Crystal record: YSc2InN4 (Cmme)

This crystal was built from YSc2InN4 (I4/mmm; itself made from YSc3N4 by substitution) by rearranging the Sc and In atoms into a pattern of space group Cmme.

Method
Structure relaxed by PBEsol in the program Quantum ESPRESSO. Also run on that structure: PBE (VASP). Relaxed separately: the machine-learned potential PET-MAD-S 1.6+D3(BJ).

Computing times, on virtual CPUs of a shared server
Method | k-points | One run
PBEsol (Quantum ESPRESSO) | 5×5×4 | 5.8 min on 8 CPUs
PBE (VASP) | 5×5×4 | not given
PET-MAD-S 1.6+D3(BJ) | n/a | under 1 s on 1 CPU
One run is the wall time to compute the 16-atom cell from scratch, at fixed geometry with those k-points, plus any analysis of its bands, orbitals and charges, which differs between methods.

Properties
Property | Method and value
Band gap (eV) | PBEsol gives 0.67, PBE gives 0.73
Formation energy (eV/atom) | PBEsol gives −1.427, PET-MAD-S 1.6+D3(BJ) gives −1.633
Volume per atom (Å³) | PBEsol gives 12.33, PET-MAD-S 1.6+D3(BJ) gives 12.39
Bulk modulus (GPa) | PET-MAD-S 1.6+D3(BJ) gives 185
Harmonic-mean electron mass (m_e) | PBE gives 0.270
Harmonic-mean hole mass (m_e) | PBE gives 0.37

In PBEsol the gap is direct in this ordered cell; the valence edge is mainly N p; the conduction edge is mainly Sc d and Y d.

Stability
At 0 K, PET-MAD-S 1.6+D3(BJ) finds no imaginary vibration at the zone centre.

Structure
Orthorhombic, Cmme (No. 67), with a = 6.568 Å, b = 9.188 Å, c = 6.541 Å
N 4f (1/4, 1/4, 1/2), 4e (1/4, 1/4, 0), 8m (0, 0.009, 0.264)
Sc 4b (1/4, 0, 1/2), 4g (0, 1/4, 0.257)
In 4a (1/4, 0, 0)
Y 4g (0, 3/4, 0.247)

Y has 6 N at 2.30 to 2.38 Å; Sc has 6 N at 2.22 to 2.35 Å; In has 6 N at 2.30 to 2.38 Å.